Relaxed structures: PtZn

In PtZn, a fraction x of the Zn atoms was replaced by Ni. Every composition used one cell of 6 atoms with 3 of these sites, and the atoms and the lattice relaxed.

PtZn (C2/m), relaxed in PBE (VASP):
{"group": "C2/m", "cell": {"a": 4.068, "b": 4.061, "c": 3.54, "beta": 90.05}, "sites": [["Pt", "2a", 0, 0, 0], ["Zn", "2d", 0, 0.5, 0.5]]}
